Relaxed structures: PbCd2Te3

In PbCd2Te3, one Pb atom in 4 was replaced by In or Sn. All runs used one cell of 24 atoms, in which the atoms and the lattice relaxed.

PbCd2Te3 (Pmn21), relaxed in r2SCAN:
{"group": "Pmn2_1", "cell": {"a": 4.602, "b": 15.929, "c": 6.291}, "sites": [["Cd", "2a", 0, 0.2269, 0.006], ["Cd", "2a", 0, 0.9273, 0.0035], ["Pb", "2a", 0, 0.5997, 0.0364], ["Te", "2a", 0, 0.0765, 0.2457], ["Te", "2a", 0, 0.3854, 0.2172], ["Te", "2a", 0, 0.7765, 0.2413]]}

PbCd2Te3 (Pmn21), relaxed in HISS:
{"group": "Pmn2_1", "cell": {"a": 4.568, "b": 15.798, "c": 6.353}, "sites": [["Cd", "2a", 0, 0.2252, 0.0049], ["Cd", "2a", 0, 0.9269, 0.0003], ["Pb", "2a", 0, 0.6021, 0.0344], ["Te", "2a", 0, 0.0753, 0.2447], ["Te", "2a", 0, 0.3814, 0.2239], ["Te", "2a", 0, 0.7773, 0.2419]]}

In substituting for Pb in PbCd2Te3 (Pmn21), 1 in 4, relaxed in r2SCAN:
24
Lattice="4.611 0.0982 6.3456 -4.611 0.0982 6.3456 0 -15.603 -0.2316" pbc="T T T"
Cd 0 -1.136 0.046
Pb 0 -6.287 0.3
Te 0 -9.58 1.129
Te 0 -14.378 1.349
Te 0 -3.459 1.627
Pb -2.316 -9.211 3.103
Pb 2.316 -9.211 3.103
Cd -2.314 -3.534 3.261
Cd 2.314 -3.534 3.261
Te -2.311 -11.999 4.434
Te 2.311 -11.999 4.434
Te -2.32 -6.029 4.636
Te 2.32 -6.029 4.636
Te -2.31 -1.139 4.77
Te 2.31 -1.139 4.77
Cd 0 -11.883 6.103
Cd 0 -1.103 6.406
In 0 -6.155 6.458
Te 0 -9.28 7.374
Te 0 -14.271 7.646
Te 0 -3.505 7.922
Cd -2.289 -14.317 9.292
Cd 2.289 -14.317 9.292
Cd 0 -11.875 12.437

In substituting for Pb in PbCd2Te3 (Pmn21), 1 in 4, relaxed in PBEsol:
24
Lattice="4.57 0.0778 6.2831 -4.57 0.0778 6.2831 0 -15.3798 -0.1826" pbc="T T T"
Cd 0 -1.115 0.058
Pb 0 -6.226 0.281
Te 0 -9.409 1.148
Te 0 -14.167 1.405
Te 0 -3.426 1.613
Pb -2.298 -9.058 3.118
Pb 2.298 -9.058 3.118
Cd -2.295 -3.5 3.221
Cd 2.295 -3.5 3.221
Te -2.29 -11.832 4.453
Te 2.29 -11.832 4.453
Te -2.302 -5.986 4.558
Te 2.302 -5.986 4.558
Te -2.292 -1.147 4.735
Te 2.292 -1.147 4.735
Cd 0 -11.725 6.098
In 0 -6.119 6.375
Cd 0 -1.113 6.351
Te 0 -9.124 7.326
Te 0 -14.087 7.63
Te 0 -3.502 7.839
Cd -2.265 -14.143 9.263
Cd 2.265 -14.143 9.263
Cd 0 -11.738 12.37

Sn substituting for Pb in PbCd2Te3 (Pmn21), 1 in 4, relaxed in r2SCAN:
24
Lattice="4.5769 0.004 6.2878 -4.5769 0.004 6.2878 0 -16.0252 -0.0098" pbc="T T T"
Cd 0 -12.388 0.01
Cd 0 -1.156 0.014
Pb 0 -6.388 0.27
Te 0 -9.876 1.356
Te 0 -14.798 1.507
Te 0 -3.567 1.507
Cd -2.288 -14.858 3.14
Cd 2.288 -14.858 3.14
Cd -2.284 -3.64 3.189
Cd 2.284 -3.64 3.189
Pb -2.297 -9.647 3.362
Pb 2.297 -9.647 3.362
Te -2.281 -12.456 4.631
Te 2.281 -12.456 4.631
Te -2.222 -6.113 4.593
Te 2.222 -6.113 4.593
Te -2.295 -1.221 4.659
Te 2.295 -1.221 4.659
Cd 0 -12.412 6.331
Cd 0 -1.168 6.279
Sn 0 -6.3 6.555
Te 0 -9.913 7.645
Te 0 -14.828 7.797
Te 0 -3.578 7.78

Sn substituting for Pb in PbCd2Te3 (Pmn21), 1 in 4, relaxed in PBEsol:
24
Lattice="4.5445 0.0026 6.1887 -4.5445 0.0026 6.1887 0 -15.7423 -0.0063" pbc="T T T"
Cd 0 -12.147 0.014
Cd 0 -1.137 0.033
Pb 0 -6.354 0.246
Te 0 -9.628 1.309
Te 0 -14.52 1.51
Te 0 -3.538 1.482
Cd -2.273 -14.6 3.118
Cd 2.273 -14.6 3.118
Cd -2.268 -3.608 3.132
Cd 2.268 -3.608 3.132
Pb -2.283 -9.398 3.312
Pb 2.283 -9.398 3.312
Te -2.202 -6.096 4.475
Te 2.202 -6.096 4.475
Te -2.265 -12.205 4.569
Te 2.265 -12.205 4.569
Te -2.277 -1.224 4.606
Te 2.277 -1.224 4.606
Cd 0 -12.149 6.238
Cd 0 -1.143 6.207
Sn 0 -6.283 6.455
Te 0 -9.628 7.476
Te 0 -14.536 7.699
Te 0 -3.544 7.662

Sn substituting for Pb in PbCd2Te3 (Pmn21), 1 in 4, relaxed in HISS:
24
Lattice="4.5439 -0.0106 6.3543 -4.5439 -0.0106 6.3543 0 -15.9017 0.0271" pbc="T T T"
Cd 0 -12.324 0.049
Pb 0 -6.303 0.247
Te 0 -9.866 1.453
Te 0 -3.533 1.522
Te 0 -14.708 1.56
Cd -2.269 -3.585 3.208
Cd 2.269 -3.585 3.208
Pb -2.278 -9.618 3.425
Pb 2.278 -9.618 3.425
Te -2.266 -12.384 4.729
Te 2.266 -12.384 4.729
Te -2.209 -6.004 4.671
Te 2.209 -6.004 4.671
Te -2.278 -1.203 4.705
Te 2.278 -1.203 4.705
Cd 0 -1.181 6.329
Cd 0 -12.365 6.428
Sn 0 -6.231 6.594
Te 0 -9.924 7.819
Te 0 -14.751 7.918
Te 0 -3.558 7.861
Cd -2.272 -14.754 9.551
Cd 2.272 -14.754 9.551
Cd 0 -1.178 12.703
